Relaxed structures: GaAl4As5

Films of GaAl4As5 with (010) faces were cut to different thicknesses. Each has the bulk's composition, and bare surfaces. Indices refer to the conventional cell of the ordered crystal (Cm). On the cubic axes of the simpler crystal in which Al and Ga aren't told apart, (010) is of the type {110}. The in-plane lattice was held at the bulk's, and all atoms relaxed.

The (010) surface of GaAl4As5 (Cm), 4.0 Å film, relaxed in PBEsol (GPAW):
20
Lattice="12.0505 0.0003 0 -2.671 9.4761 0 0 0 15.0095" pbc="T T F"
As 10.475 0.546 6.247
As -0.214 4.348 6.24
As 5.146 2.452 6.267
As 6.46 6.238 6.273
As 1.146 8.128 6.262
Ga 3.56 0.873 7.254
Al 10.281 2.762 7.251
Al 4.899 4.657 7.287
Al -0.43 6.554 7.262
Al 6.241 8.455 7.274
Al 6.931 1.816 7.748
Al 1.551 3.717 7.735
Al -2.461 9.394 7.723
Ga 8.25 5.611 7.755
Al 2.92 7.5 7.758
As 1.771 1.5 8.736
As 8.507 3.391 8.747
As 9.836 7.19 8.743
As 3.114 5.283 8.763
As 4.476 9.086 8.77

The (010) surface of GaAl4As5 (Cm), 8.0 Å film, relaxed in PBEsol (GPAW):
40
Lattice="12.0505 0.0003 0 -2.671 9.4761 0 0 0 19.0285" pbc="T T F"
As 10.726 0.465 6.242
As 5.379 2.365 6.243
As 0.023 4.258 6.24
As 6.729 6.151 6.244
As 1.368 8.044 6.248
Ga 3.613 0.853 7.001
Al 10.332 2.742 7.021
Al 4.974 4.644 7.021
Al -0.383 6.529 7.025
Al 6.31 8.427 7.018
Al 11.885 0.056 8.373
Al 6.538 1.951 8.375
Al 1.182 3.85 8.373
Ga 7.889 5.74 8.392
Al 2.527 7.636 8.382
As 1.853 1.475 8.566
As 8.566 3.358 8.572
As 3.208 5.262 8.573
As 9.912 7.166 8.578
As 4.551 9.053 8.575
As 10.569 0.524 10.456
As 5.222 2.428 10.451
As -0.139 4.315 10.453
As 6.543 6.214 10.463
As 1.205 8.096 10.457
Ga 3.199 1.002 10.637
Al 9.888 2.898 10.647
Al 4.524 4.794 10.655
Al -0.823 6.689 10.653
Al 5.871 8.588 10.655
Al 6.978 1.791 12.003
Al 1.62 3.689 12.01
Ga 8.303 5.592 12.027
Al 2.972 7.48 12.008
Al -2.387 9.382 12.007
As 2.039 1.413 12.785
As 8.729 3.306 12.781
As 3.366 5.203 12.786
As -1.982 7.103 12.786
As 4.713 8.997 12.788
